Relaxed structures: Ti3IrCo2

Films of Ti3IrCo2 were cut with (110) or (101) faces. Each has the bulk's composition, and bare surfaces. Indices refer to the conventional cell of the ordered crystal (P4/mmm). On the cubic axes of the simpler crystal in which Co and Ir aren't told apart, (110) is of the type {110} and (101) is of the type {310}. The in-plane lattice was held at the bulk's, and all atoms relaxed.

The (110) surface of Ti3IrCo2 (P4/mmm), 8.3 Å film, spin-polarized, relaxed in PBEsol:
24
Lattice="9.2661 0 0 0 4.1562 0 0 0 19.2315" pbc="T T F"
Ti 3.069 2.078 6.342
Ti 6.197 2.078 6.342
Ir 4.633 0 6.582
Ti 0 2.078 6.551
Co 1.501 0 6.779
Co 7.765 0 6.779
Ti 2.999 0 8.545
Ti 6.267 0 8.545
Ti 0 0 8.613
Co 1.61 2.078 8.555
Ir 4.633 2.078 8.557
Co 7.656 2.078 8.555
Ti 0 2.078 10.619
Co 1.61 0 10.677
Ir 4.633 0 10.675
Co 7.656 0 10.677
Ti 2.999 2.078 10.687
Ti 6.267 2.078 10.687
Co 1.501 2.078 12.452
Co 7.765 2.078 12.452
Ir 4.633 2.078 12.65
Ti 0 0 12.68
Ti 3.069 0 12.89
Ti 6.197 0 12.89

The (101) surface of Ti3IrCo2 (P4/mmm), 8.4 Å film, spin-polarized, relaxed in PBEsol:
18
Lattice="9.721 0 0 0 2.9389 0 0 0 20.4941" pbc="T T F"
Ti 6.041 0 6.564
Co 0.978 1.469 6.754
Ti 8.936 0 7.411
Ir 4.234 1.469 7.506
Ti 2.108 0 8.193
Co 7.013 1.469 8.367
Co 0.137 1.469 9.279
Ti 5.124 0 9.395
Ti 7.952 0 10.247
Ir 3.092 1.469 10.247
Ti 1.06 0 11.099
Co 6.047 1.469 11.215
Co 8.892 1.469 12.127
Ti 4.076 0 12.301
Ir 1.949 1.469 12.988
Ti 6.968 0 13.083
Co 5.205 1.469 13.74
Ti 0.143 0 13.93
